Monoclinic In2TiCl6 from first principles

This crystal was built from In2TiF6 (C2/m) by replacing F by Cl.

Structure relaxed by r2SCAN+rVV10 in our DFT code. Also run on that structure: the hybrid HSE06 (our DFT code) and LMBJ (VASP). Relaxed separately: rVV10 (our DFT code).

Computing times, on virtual CPUs of a shared AMD EPYC server
Method | k-points | One run
r2SCAN+rVV10 (our DFT code) | 5×5×4 | 66 s on 1 CPU
r2SCAN+rVV10 (VASP) | 5×5×4 | not given
rVV10 (our DFT code) | 5×5×4 | 60 s on 1 CPU
r2SCAN (VASP) | 5×5×4 | not given
LMBJ (VASP) | 5×5×4 | not given
HISS (our DFT code) | 3×3×2 | 51 s on 1 CPU
HSE06 (our DFT code) | 3×3×2 | 47 s on 1 CPU
One run is the wall time to compute the 9-atom cell from scratch, at fixed geometry with those k-points, plus any analysis of its bands, orbitals and charges, which differs between methods.

The cell's proportions changed by 23% as it relaxed. A machine-learned potential finds that this structure, once disturbed, distorts and gains at least 19 meV per atom. LMBJ is a local form of the modified Becke-Johnson model potential for band gaps.

Property | Method and value
Band gap (eV) | r2SCAN+rVV10 gives 1.27, HSE06 gives 1.96, rVV10 gives 1.23, LMBJ gives 1.07
Formation energy (eV/atom) | r2SCAN+rVV10 gives −1.517, rVV10 gives −1.472
Volume per atom (Å³) | r2SCAN+rVV10 gives 26.10, rVV10 gives 26.84
Harmonic-mean electron mass (m_e) | LMBJ gives 1.814
Highest TO phonon at Γ (cm⁻¹) | r2SCAN+rVV10 gives 338, rVV10 gives 315

In r2SCAN+rVV10 the gap is indirect; the valence edge is mainly In s and Cl p; the conduction edge is mainly Ti d.

At 0 K, r2SCAN+rVV10 finds a vibration that is very soft or unstable.

data_In2TiCl6
_symmetry_space_group_name_H-M 'C2/m'
_symmetry_Int_Tables_number 12
_cell_length_a 7.847
_cell_length_b 9.074
_cell_length_c 6.799
_cell_angle_alpha 90
_cell_angle_beta 103.99
_cell_angle_gamma 90
loop_
_atom_site_label
_atom_site_fract_x
_atom_site_fract_y
_atom_site_fract_z
Cl1 0.3024 0 0.0482
Cl2 0.0216 0.1803 0.2552
Ti1 0 0 0
In1 0.2894 0 0.6126

Ti has 6 Cl at 2.32 to 2.36 Å; In has 8 Cl at 2.94 to 3.46 Å.